Trigonal Fe2Co3Pd3 from first principles

This crystal was modelled from Fe2Co3Ni3 (R-3m; itself made from Ni3Fe by substitution) by replacing Ni by Pd.

Structure relaxed by PBEsol in the program VASP. Relaxed separately: the machine-learned potential SevenNet-0.

Computing times, on virtual CPUs of a shared server
Method | k-points | One run
PBEsol (VASP) | 11×11×11 | 2.7 min on 8 CPUs
SevenNet-0 | n/a | under 1 s on 1 CPU
One run is the wall time to compute the 8-atom cell from scratch, at fixed geometry with those k-points, plus any analysis of its bands, orbitals and charges, which differs between methods.

A machine-learned potential finds that this structure, once disturbed, distorts and gains at least 40 meV per atom. The density of states is a broadened average over interpolated bands, and can be 20% or more from the value at the Fermi level itself. The spins were started parallel, and another order may lie lower.

data_Fe2Co3Pd3
_symmetry_space_group_name_H-M 'R-3m'
_symmetry_Int_Tables_number 166
_cell_length_a 4.146
_cell_length_b 4.146
_cell_length_c 20.129
_cell_angle_alpha 90
_cell_angle_beta 90
_cell_angle_gamma 120
loop_
_atom_site_label
_atom_site_fract_x
_atom_site_fract_y
_atom_site_fract_z
Fe1 0 0 0.2629
Co1 0 0 0.3853
Co2 0 0 0.5
Pd1 0 0 0
Pd2 0 0 0.131

At 0 K, SevenNet-0 finds it unstable, with imaginary vibration in a supercell of 32 atoms (down to 28i cm⁻¹). In PBEsol it is unstable against its elements.

Property | PBEsol | SevenNet-0
Formation energy (eV/atom) | 0.102 | 0.018
Spin moment per atom (μB) | 1.49 | n/a
Volume per atom (Å³) | 12.49 | 13.05
Bulk modulus (GPa) | n/a | 189
Density of states at E_F (states/eV per atom) | 1.01 | n/a

It has no band gap in PBEsol, and the states at the Fermi level are mainly Co d and Pd d.